Relaxed structures: WTaS3Se

One point defect at a time was put into WTaS3Se: S-on-W antisite; Se-on-Ta antisite. The perfect cell has 24 atoms. Its lattice was held, and the atoms relaxed.

A neutral S-on-W antisite in WTaS3Se (P3m1), 24-atom cell, relaxed in PBE+D3(BJ) (VASP):
{"group": "P3m1", "cell": {"a": 6.521, "c": 12.177}, "sites": [["S", "1b", "1/3", "2/3", 0.1175], ["S", "1b", "1/3", "2/3", 0.3744], ["S", "1b", "1/3", "2/3", 0.8231], ["S", "1c", "2/3", "1/3", 0.8697], ["S", "3d", 0.1556, 0.3112, 0.8849], ["S", "3d", 0.3333, 0.1667, 0.3769], ["S", "3d", 0.335, 0.1675, 0.1169], ["Se", "1c", "2/3", "1/3", 0.6112], ["Se", "3d", 0.1686, 0.3372, 0.6121], ["Ta", "1c", "2/3", "1/3", 0.2476], ["Ta", "3d", 0.1654, 0.3308, 0.2465], ["W", "3d", 0.326, 0.163, 0.7482]]}

A neutral Se-on-Ta antisite in WTaS3Se (P3m1), 24-atom cell, relaxed in PBE+D3(BJ) (VASP):
24
Lattice="3.2606 -5.6475 0 -6.5212 0 0 0 0 -12.1766" pbc="T T T"
S -3.284 -3.767 -10.729
S -0.029 -3.769 -10.724
S -4.915 -0.941 -10.729
S -1.662 -0.947 -10.728
W -1.66 -4.71 -9.21
W 1.606 -4.71 -9.213
W -3.291 -1.887 -9.209
W -0.027 -1.882 -9.213
Se -3.287 -3.768 -7.502
Se -0.027 -3.768 -7.509
Se -4.919 -0.943 -7.502
Se -1.661 -0.946 -7.505
S -1.654 -4.707 -4.564
S 1.547 -4.654 -4.639
S -0.008 -1.961 -4.639
S -3.393 -1.946 -4.625
Ta -3.337 -3.73 -3.007
Ta 0.018 -3.742 -3.015
Ta -4.91 -1.005 -3.007
Se -1.121 -0.634 -2.947
S -1.642 -4.7 -1.459
S -3.397 -1.948 -1.392
S 1.559 -4.623 -1.347
S 0.025 -1.966 -1.347
